Relaxed structures: Ga3AlSb4

Biaxial strain was applied to Ga3AlSb4 in the (001) plane. Positive strain is tensile. Indices refer to the conventional cell of the ordered crystal (Cm). On the cubic axes of the simpler crystal in which Al and Ga aren't told apart, (001) is of the type {311}. The atoms and the rest of the lattice relaxed, so that the only stress is the imposed one.

Ga3AlSb4 (Cm), -1.2% biaxial strain in the (001) plane, relaxed in PBEsol (VASP):
{"group": "Cm", "cell": {"a": 14.195, "b": 4.283, "c": 7.558, "beta": 99.5}, "sites": [["Al", "2a", 0.4996, 0, 0.5], ["Ga", "2a", 0.2493, 0.5, 0.2497], ["Ga", "2a", 0.2501, 0, 0.7514], ["Ga", "2a", 0.4996, 0.5, 0.0003], ["Sb", "2a", 0.1874, 0, 0.0621], ["Sb", "2a", 0.189, 0.5, 0.5627], ["Sb", "2a", 0.4372, 0.5, 0.31], ["Sb", "2a", 0.4378, 0, 0.8137]]}

Ga3AlSb4 (Cm), +1.2% biaxial strain in the (001) plane, relaxed in PBEsol (VASP):
{"group": "Cm", "cell": {"a": 14.54, "b": 4.387, "c": 7.447, "beta": 100.65}, "sites": [["Al", "2a", 0.4996, 0, 0.5006], ["Ga", "2a", 0.2494, 0.5, 0.2494], ["Ga", "2a", 0.25, 0, 0.7513], ["Ga", "2a", 0.5, 0.5, 0.0003], ["Sb", "2a", 0.0629, 0.5, 0.1858], ["Sb", "2a", 0.0633, 0, 0.6886], ["Sb", "2a", 0.3116, 0, 0.4368], ["Sb", "2a", 0.3132, 0.5, 0.9373]]}

Ga3AlSb4 (Cm), +2.4% biaxial strain in the (001) plane, relaxed in PBEsol (VASP):
{"group": "Cm", "cell": {"a": 14.713, "b": 4.439, "c": 7.396, "beta": 101.27}, "sites": [["Al", "2a", 0.4993, 0, 0.501], ["Ga", "2a", 0.2492, 0.5, 0.2498], ["Ga", "2a", 0.2498, 0, 0.7517], ["Ga", "2a", 0.4998, 0.5, 0.0006], ["Sb", "2a", 0.0632, 0.5, 0.1856], ["Sb", "2a", 0.0635, 0, 0.6879], ["Sb", "2a", 0.3118, 0, 0.4365], ["Sb", "2a", 0.3134, 0.5, 0.937]]}

Ga3AlSb4 (Cm), +2.4% biaxial strain in the (001) plane, other dimensions held, relaxed in PBEsol (VASP):
{"group": "Cm", "cell": {"a": 14.713, "b": 4.439, "c": 7.507, "beta": 100.3}, "sites": [["Al", "2a", 0.4995, 0, 0.5012], ["Ga", "2a", 0.2493, 0.5, 0.2497], ["Ga", "2a", 0.25, 0, 0.7514], ["Ga", "2a", 0.4999, 0.5, 0.0007], ["Sb", "2a", 0.0629, 0.5, 0.1857], ["Sb", "2a", 0.0634, 0, 0.6882], ["Sb", "2a", 0.3117, 0, 0.4363], ["Sb", "2a", 0.3133, 0.5, 0.9369]]}
